Tetragonal BaPbAl4Te8 from first principles

The starting structure is that of BaAl2Te4 (P4/nbm), with half of the Ba replaced by Pb in one ordered arrangement.

Structure relaxed by PBE in the program GPAW. Also run on that structure: the hybrid HSE06 (VASP). Relaxed separately: the machine-learned potential SevenNet-l3i5.

Computing times, on virtual CPUs of a shared server
Method | k-points | One run
PBE (GPAW) | 3×3×4 | 3 min on 2 CPUs
HSE06 (VASP) | 2×2×2 | not given
SevenNet-l3i5 | n/a | under 1 s on 1 CPU
One run is the wall time to compute the 14-atom cell from scratch, at fixed geometry with those k-points, plus any analysis of its bands, orbitals and charges, which differs between methods.

The HSE06 k-mesh misses a band edge, which was reached by a step of 0.40 eV along the PBE bands. Spin-orbit coupling is left out of the properties listed below, though the crystal holds Pb and Te. In PBE, the conduction edge lies off the points of symmetry and was only roughly located, which at times puts the electron mass 10% or more off.

Tetragonal, P422 (No. 89), with a = 8.461 Å, c = 6.751 Å
Al 2f (0, 1/2, 1/2), 2e (0, 1/2, 0)
Te 8p (0.178, 0.335, 0.248)
Ba 1a (0, 0, 0)
Pb 1c (1/2, 1/2, 0)

Ba has 8 Te at 3.62 Å; Al has 4 Te at 2.65 to 2.67 Å.

At 0 K, SevenNet-l3i5 finds a vibration that is very soft or unstable.

Property | Method and value
Band gap (eV) | PBE gives 1.54, HSE06 gives 2.18
Formation energy (eV/atom) | PBE gives −0.664, SevenNet-l3i5 gives −0.684
Volume per atom (Å³) | PBE gives 34.52, SevenNet-l3i5 gives 34.81
Harmonic-mean electron mass (m_e) | PBE gives 0.303

In PBE the gap is indirect; the valence edge is mainly Te p. mBJ in the program VASP has no result, as it failed a test of convergence.